Crystal record: GdRu2SiC (Cmcm)

The starting structure is Crystallography Open Database 4001092.

VASP relaxed the atoms and the lattice in PBE+U, with PBE PAW potentials (C, Si, Ru_pv, Gd), a 520 eV cutoff, Gaussian smearing of 0.1 eV, U = 6 eV on Gd f and 7×7×4 k-points along the computed cell's own vectors. The spins are collinear and spin–orbit coupling is left out, so no moment has an orbital part. An atom's moment is the part within a sphere round it, so the atoms' moments needn't add up to the cell's. In a test, a search of spin orders like the one below ended with antiparallel spins for three in four known antiferromagnets, and with parallel ones for seven in eight ferromagnets.

Computing times, on virtual CPUs of a shared server
Method | k-points | Work | Runs | Total CPU time
PBE+U (VASP) | 7×7×4 | 1 cell of 10 atoms, relaxed | 6 | 20 h
A total includes any relaxation, mostly from another method's geometry, and further runs for band edges, spin states, other properties or references, whose cells and meshes can differ.

The PBE+U formation energy is against the pure elements, each relaxed by the same method, and has no fitted corrections. In a test on known compounds, such values lay typically 0.05 eV per atom from measured enthalpies, and over 0.18 in one case of ten. It doesn't show whether the crystal is stable against other compounds.

The crystal is orthorhombic (Cmcm). Its 10-atom cell in fractional coordinates:
a, b, c = 5.876, 5.876, 7.168 Å; α, β, γ = 90°, 90°, 141.67°
C 0.5 0.5 0.5
C 0.5 0.5 0
Si 0.2301 0.7699 0.75
Si 0.7699 0.2301 0.25
Ru 0.3357 0.6643 0.0575
Ru 0.6643 0.3357 0.5575
Ru 0.6643 0.3357 0.9425
Ru 0.3357 0.6643 0.4425
Gd 0.9511 0.0489 0.75
Gd 0.0489 0.9511 0.25

Spin moments in μB, in the same order of atoms:
PBE+U: −0.02 −0.02 −0.01 −0.01 −0.02 −0.02 −0.02 −0.02 6.88 6.88

Net spin moment of the 10-atom cell: PBE+U gives 14.18 μB
Formation energy: PBE+U gives −0.579 eV/atom
Volume: PBE+U gives 15.35 Å³ per atom

In PBE+U the state given has parallel spins, and no gap or one of under 0.1 eV. Its spins started with sizes of 7 μB on Gd. The crystal was first relaxed from a start with parallel spins, and two other patterns of signs were then tried at that geometry. The first state is the one given. The nearest other had antiparallel spins that cancel, and lay within 1 meV per atom of Gd of it, above or below. So small a difference leaves the true order open. The relaxation kept the symmetry of the atoms and their starting spins. Any distortions of under 0.02 Å were then averaged out.

The measured lattice constant a is 3.83 Å at 293 K (Fickenscher et al., 2008), while PBE+U gives 3.858 Å. The measured lattice constant b is 11.069 Å at 293 K (Fickenscher et al., 2008), while PBE+U gives 11.100 Å. The measured lattice constant c is 7.157 Å at 293 K (Fickenscher et al., 2008), while PBE+U gives 7.168 Å.